Relaxed structures: NbPI

In NbPI, every P atom was replaced by Sb or Bi. Each began in the structure of NbPI, and the atoms and the lattice relaxed within its symmetry.

NbBiI (P3m1), unstable to distortion according to a learned potential, relaxed in PBE+D3(BJ) (VASP):
{"group": "P3m1", "cell": {"a": 3.459, "c": 7.733}, "sites": [["Bi", "1a", 0, 0, 0.7806], ["I", "1c", "2/3", "1/3", 0.235], ["Nb", "1b", "1/3", "2/3", 0.4844]]}
